Relaxed structures: GaAs

In GaAs, one Ga atom in 18 was replaced by Si, Zn or Sn. All runs used one cell of 36 atoms, in which the atoms and the lattice relaxed.

Si substituting for Ga in GaAs (P-3m1), 1 in 18, relaxed in PBE:
{"group": "R-3m", "cell": {"a": 11.325, "c": 19.193}, "sites": [["As", "18h", 0.1078, 0.2155, 0.9197], ["As", "18h", 0.1096, 0.5548, 0.9148], ["As", "18h", 0.1097, 0.2193, 0.5848], ["Ga", "3b", 0, 0, 0.5], ["Ga", "6c", 0, 0, 0.1695], ["Ga", "6c", 0, 0, 0.3335], ["Ga", "18f", 0, 0.333, 0], ["Ga", "18g", 0, 0.3328, 0.5], ["Si", "3a", 0, 0, 0]]}

Zn substituting for Ga in GaAs (P-3m1), 1 in 18, relaxed in PBE:
{"group": "R-3m", "cell": {"a": 11.289, "c": 19.324}, "sites": [["As", "18h", 0.1099, 0.555, 0.2496], ["As", "18h", 0.1105, 0.2211, 0.9171], ["As", "18h", 0.1107, 0.2214, 0.2502], ["Ga", "3b", 0, 0, 0.5], ["Ga", "6c", 0, 0, 0.165], ["Ga", "6c", 0, 0, 0.3334], ["Ga", "18f", 0, 0.3335, 0], ["Ga", "18g", 0, 0.3354, 0.5], ["Zn", "3a", 0, 0, 0]]}

Sn substituting for Ga in GaAs (P-3m1), 1 in 18, relaxed in PBE:
{"group": "R-3m", "cell": {"a": 11.401, "c": 19.299}, "sites": [["As", "18h", 0.1039, 0.552, 0.5799], ["As", "18h", 0.1095, 0.5547, 0.9163], ["As", "18h", 0.1106, 0.2212, 0.5842], ["Ga", "3b", 0, 0, 0.5], ["Ga", "6c", 0, 0, 0.1697], ["Ga", "6c", 0, 0, 0.3335], ["Ga", "18f", 0, 0.3338, 0], ["Ga", "18g", 0, 0.3277, 0.5], ["Sn", "3a", 0, 0, 0]]}
